Relaxed structures: CdS

Hydrostatic pressure was applied to CdS. The atoms and the lattice relaxed at each pressure.

CdS (F-43m), at 2 GPa, relaxed in r2SCAN (GPAW):
{"group": "F-43m", "cell": {"a": 5.813}, "sites": [["Cd", "4a", 0, 0, 0], ["S", "4c", 0.25, 0.25, 0.25]]}

CdS (F-43m), at 4 GPa, relaxed in PBEsol (Quantum ESPRESSO):
{"group": "F-43m", "cell": {"a": 5.714}, "sites": [["Cd", "4a", 0, 0, 0], ["S", "4c", 0.25, 0.25, 0.25]]}

CdS (F-43m), at 4 GPa, relaxed in r2SCAN (GPAW):
{"group": "F-43m", "cell": {"a": 5.761}, "sites": [["Cd", "4a", 0, 0, 0], ["S", "4c", 0.25, 0.25, 0.25]]}

CdS (F-43m), at 8 GPa, relaxed in PBEsol (Quantum ESPRESSO):
{"group": "F-43m", "cell": {"a": 5.629}, "sites": [["Cd", "4a", 0, 0, 0], ["S", "4c", 0.25, 0.25, 0.25]]}

CdS (F-43m), at 8 GPa, relaxed in PBE (VASP):
{"group": "F-43m", "cell": {"a": 5.711}, "sites": [["Cd", "4a", 0, 0, 0], ["S", "4c", 0.25, 0.25, 0.25]]}

CdS (F-43m), at 8 GPa, relaxed in r2SCAN (GPAW):
{"group": "F-43m", "cell": {"a": 5.673}, "sites": [["Cd", "4a", 0, 0, 0], ["S", "4c", 0.25, 0.25, 0.25]]}
